Orthorhombic Ca2InGe from first principles

This crystal was built from Ca2CdGe (Fmmm; itself made from CaIn by substitution) by replacing Cd by In.

The geometry is from PBE (Quantum ESPRESSO, 50 Ry cutoff) under symmetry constraints. Values from the machine-learned potential SevenNet-l3i5 follow a separate relaxation.

Computing times, on virtual CPUs of a shared server
Method | k-points | One run
PBE (Quantum ESPRESSO) | 7×7×7 | 3.8 min on 8 CPUs
MS2 (VASP) | 7×7×7 | not given
SevenNet-l3i5 | n/a | 1.1 s on 1 CPU
One run is the wall time to compute the 8-atom cell from scratch, at fixed geometry with those k-points, plus any analysis of its bands, orbitals and charges, which differs between methods.

The crystal is orthorhombic (Fmmm). Its primitive cell in POSCAR format:
Ca2InGe
1.0
4.9581 0 4.8661
4.9581 4.317 0
0 4.317 4.8661
Ca Ge In
4 2 2
Direct
0.25 0.25 0.25
0.75 0.75 0.75
0.3024 0.6976 0.6976
0.6976 0.3024 0.3024
0.7835 0.7835 0.2165
0.2165 0.2165 0.7835
0.7993 0.2007 0.7993
0.2007 0.7993 0.2007

At 0 K, SevenNet-l3i5 finds a vibration that is very soft or unstable.

Property | Method and value
Formation energy (eV/atom) | PBE gives −0.514, SevenNet-l3i5 gives −0.523
Volume per atom (Å³) | PBE gives 26.04, SevenNet-l3i5 gives 26.18

It has no band gap in PBE.